Relaxed structures: SrAu2Sn2

Superlattices of SrAu2Sn2 and LaAu2Sn2 were built with (001) interfaces. Each has n planes of Sr and then n of La, and n was varied. Each stands free: its atoms and lattice relaxed, so the two kinds of layer share one in-plane lattice. The two pure crystals are given unstrained, in the same structure.

SrLaAu4Sn4 (P4mm), 1 + 1 superlattice, unstable to distortion according to a learned potential, relaxed in PBEsol (GPAW):
{"group": "P4mm", "cell": {"a": 4.64, "c": 11.255}, "sites": [["Au", "1a", 0, 0, 0.3633], ["Au", "1b", 0.5, 0.5, 0.6363], ["Au", "2c", 0, 0.5, 0.0035], ["La", "1b", 0.5, 0.5, 0.2345], ["Sn", "1a", 0, 0, 0.1307], ["Sn", "1b", 0.5, 0.5, 0.8724], ["Sn", "2c", 0, 0.5, 0.4976], ["Sr", "1a", 0, 0, 0.7604]]}

SrLaAu4Sn4 (P4/nmm), 2 + 2 superlattice, unstable to distortion according to a learned potential, relaxed in PBEsol (GPAW):
{"group": "P4/nmm", "origin": 2, "cell": {"a": 4.646, "c": 22.459}, "sites": [["Au", "2c", 0.25, 0.25, 0.4304], ["Au", "2c", 0.25, 0.25, 0.9334], ["Au", "4f", 0.25, 0.75, 0.2464], ["La", "2c", 0.25, 0.25, 0.1314], ["Sn", "2a", 0.25, 0.75, 0], ["Sn", "2b", 0.25, 0.75, 0.5], ["Sn", "2c", 0.25, 0.25, 0.312], ["Sn", "2c", 0.25, 0.25, 0.817], ["Sr", "2c", 0.25, 0.25, 0.6318]]}

LaAu2Sn2 (P4/nmm), unstable to distortion according to a learned potential, relaxed in PBEsol (GPAW):
{"group": "P4/nmm", "origin": 2, "cell": {"a": 4.632, "c": 11.124}, "sites": [["Au", "2a", 0.25, 0.75, 0], ["Au", "2c", 0.25, 0.25, 0.3641], ["La", "2c", 0.25, 0.25, 0.7627], ["Sn", "2b", 0.25, 0.75, 0.5], ["Sn", "2c", 0.25, 0.25, 0.1292]]}
